Relaxed structures: V5Cr

One point defect at a time was put into V5Cr: V vacancy (16-fold site); V vacancy (12-fold site). The perfect cell has 36 atoms. Its lattice was held, and the atoms relaxed.

V5Cr (P63/mmc), relaxed in PBEsol:
{"group": "P6_3/mmc", "cell": {"a": 4.91, "c": 7.498}, "sites": [["Cr", "2a", 0, 0, 0], ["V", "4f", "1/3", "2/3", 0.5612], ["V", "6h", 0.1696, 0.3392, 0.25]]}

A neutral V vacancy (16-fold site) in V5Cr (P63/mmc), 36-atom cell, relaxed in r2SCAN:
{"group": "R3", "cell": {"a": 8.579, "c": 22.534}, "sites": [["Cr", "9b", 0.0008, 0.6632, 0.6666], ["Cr", "9b", 0.0018, 0.667, 0.1664], ["V", "3a", 0, 0, 0.0213], ["V", "3a", 0, 0, 0.1461], ["V", "3a", 0, 0, 0.3539], ["V", "3a", 0, 0, 0.4793], ["V", "3a", 0, 0, 0.8181], ["V", "9b", 0, 0.4986, 0.4163], ["V", "9b", 0.0001, 0.4985, 0.0817], ["V", "9b", 0.0013, 0.3366, 0.5211], ["V", "9b", 0.0025, 0.8372, 0.2501], ["V", "9b", 0.0095, 0.3334, 0.9782], ["V", "9b", 0.1615, 0.3338, 0.0838], ["V", "9b", 0.1626, 0.1612, 0.5832], ["V", "9b", 0.1657, 0.164, 0.9174]]}

A neutral V vacancy (16-fold site) in V5Cr (P63/mmc), 36-atom cell, relaxed in PBEsol:
{"group": "R3", "cell": {"a": 8.504, "c": 22.493}, "sites": [["Cr", "9b", 0.0004, 0.6686, 0.5003], ["Cr", "9b", 0.0042, 0.6699, 0.6668], ["V", "3a", 0, 0, 0.1819], ["V", "3a", 0, 0, 0.5207], ["V", "3a", 0, 0, 0.6462], ["V", "3a", 0, 0, 0.854], ["V", "3a", 0, 0, 0.9788], ["V", "9b", 0.0002, 0.342, 0.3548], ["V", "9b", 0.0004, 0.4983, 0.9182], ["V", "9b", 0.0005, 0.4948, 0.2496], ["V", "9b", 0.0011, 0.8386, 0.4167], ["V", "9b", 0.0011, 0.8359, 0.0827], ["V", "9b", 0.0029, 0.3345, 0.8124], ["V", "9b", 0.1648, 0.163, 0.75], ["V", "9b", 0.1651, 0.3338, 0.917]]}

A neutral V vacancy (12-fold site) in V5Cr (P63/mmc), 36-atom cell, relaxed in r2SCAN:
{"group": "C2", "cell": {"a": 14.86, "b": 8.579, "c": 8.998, "beta": 123.4}, "sites": [["Cr", "4c", 0.0774, 0.4476, 0.2309], ["Cr", "4c", 0.0811, 0.9115, 0.7538], ["Cr", "4c", 0.2466, 0.9111, 0.2505], ["V", "2b", 0, 0.7468, 0.5], ["V", "4c", 0.0612, 0.0823, 0.1839], ["V", "4c", 0.0644, 0.2522, 0.6919], ["V", "4c", 0.0774, 0.7954, 0], ["V", "4c", 0.0802, 0.5008, 0.4929], ["V", "4c", 0.083, 0.0033, 0.4978], ["V", "4c", 0.0852, 0.35, 0.0004], ["V", "4c", 0.1082, 0.7543, 0.3223], ["V", "4c", 0.1137, 0.5802, 0.8088], ["V", "4c", 0.1606, 0.0819, 0.0016], ["V", "4c", 0.1631, 0.251, 0.4937], ["V", "4c", 0.2303, 0.7505, 0.6896], ["V", "4c", 0.2411, 0.5827, 0.1916], ["V", "4c", 0.2488, 0.0021, 0.5042], ["V", "4c", 0.2499, 0.8266, 0.9995]]}

A neutral V vacancy (12-fold site) in V5Cr (P63/mmc), 36-atom cell, relaxed in PBEsol:
{"group": "C2", "cell": {"a": 14.73, "b": 8.504, "c": 8.962, "beta": 123.22}, "sites": [["Cr", "4c", 0.0773, 0.6137, 0.7307], ["Cr", "4c", 0.081, 0.0783, 0.254], ["Cr", "4c", 0.2465, 0.0776, 0.7505], ["V", "2a", 0, 0.9137, 0], ["V", "4c", 0.0613, 0.2488, 0.6839], ["V", "4c", 0.0644, 0.419, 0.1922], ["V", "4c", 0.0772, 0.9615, 0.5002], ["V", "4c", 0.0803, 0.6679, 0.9931], ["V", "4c", 0.0832, 0.1702, 0.9981], ["V", "4c", 0.0856, 0.5172, 0.5005], ["V", "4c", 0.1083, 0.9208, 0.8222], ["V", "4c", 0.113, 0.747, 0.3079], ["V", "4c", 0.1606, 0.2486, 0.5016], ["V", "4c", 0.1627, 0.4174, 0.9927], ["V", "4c", 0.2307, 0.9172, 0.1903], ["V", "4c", 0.241, 0.7493, 0.6925], ["V", "4c", 0.2488, 0.1692, 0.0042], ["V", "4c", 0.2497, 0.9931, 0.4996]]}
